Relaxed structures: CaPbTi2O6

A uniaxial stress strained CaPbTi2O6 along [010]. Positive strain is tensile. Indices refer to the conventional cell of the ordered crystal (Pmm2). On the tetragonal axes of the simpler crystal in which Ca and Pb aren't told apart, [010] is of the type <100>. The atoms and the rest of the lattice relaxed, so that the only stress is the imposed one.

CaPbTi2O6 (Pmm2), relaxed in PBEsol (Quantum ESPRESSO):
{"group": "Pmm2", "cell": {"a": 3.744, "b": 7.573, "c": 4.468}, "sites": [["Ca", "1a", 0, 0, 0.8487], ["O", "1c", 0.5, 0, 0.5223], ["O", "1d", 0.5, 0.5, 0.508], ["O", "2g", 0, 0.2473, 0.5195], ["O", "2h", 0.5, 0.2213, 0.0168], ["Pb", "1b", 0, 0.5, 0.8523], ["Ti", "2h", 0.5, 0.2423, 0.4079]]}

CaPbTi2O6 (Pmm2), -0.75% uniaxial strain along [010], relaxed in PBEsol (Quantum ESPRESSO):
{"group": "Pmm2", "cell": {"a": 3.743, "b": 7.515, "c": 4.516}, "sites": [["Ca", "1a", 0, 0, 0.8469], ["O", "1c", 0.5, 0, 0.5254], ["O", "1d", 0.5, 0.5, 0.5099], ["O", "2g", 0, 0.2475, 0.5186], ["O", "2h", 0.5, 0.2207, 0.0192], ["Pb", "1b", 0, 0.5, 0.85], ["Ti", "2h", 0.5, 0.2423, 0.4059]]}

CaPbTi2O6 (Pmm2), -1.5% uniaxial strain along [010], relaxed in PBEsol (Quantum ESPRESSO):
{"group": "Pmm2", "cell": {"a": 3.744, "b": 7.459, "c": 4.556}, "sites": [["Ca", "1a", 0, 0, 0.8455], ["O", "1c", 0.5, 0, 0.5284], ["O", "1d", 0.5, 0.5, 0.5121], ["O", "2g", 0, 0.2477, 0.5172], ["O", "2h", 0.5, 0.2204, 0.021], ["Pb", "1b", 0, 0.5, 0.8486], ["Ti", "2h", 0.5, 0.2424, 0.4043]]}

CaPbTi2O6 (Pmm2), -2.25% uniaxial strain along [010], relaxed in PBEsol (Quantum ESPRESSO):
{"group": "Pmm2", "cell": {"a": 3.746, "b": 7.402, "c": 4.593}, "sites": [["Ca", "1a", 0, 0, 0.8443], ["O", "1c", 0.5, 0, 0.5316], ["O", "1d", 0.5, 0.5, 0.5144], ["O", "2g", 0, 0.2477, 0.5157], ["O", "2h", 0.5, 0.2201, 0.0226], ["Pb", "1b", 0, 0.5, 0.8471], ["Ti", "2h", 0.5, 0.2424, 0.4028]]}

CaPbTi2O6 (Pmm2), -2.25% uniaxial strain along [010], other dimensions held, relaxed in PBEsol (Quantum ESPRESSO):
{"group": "Pmm2", "cell": {"a": 3.744, "b": 7.402, "c": 4.469}, "sites": [["Ca", "1a", 0, 0, 0.8505], ["O", "1c", 0.5, 0, 0.5277], ["O", "1d", 0.5, 0.5, 0.5149], ["O", "2g", 0, 0.2477, 0.5141], ["O", "2h", 0.5, 0.223, 0.0137], ["Pb", "1b", 0, 0.5, 0.8593], ["Ti", "2h", 0.5, 0.2434, 0.4058]]}
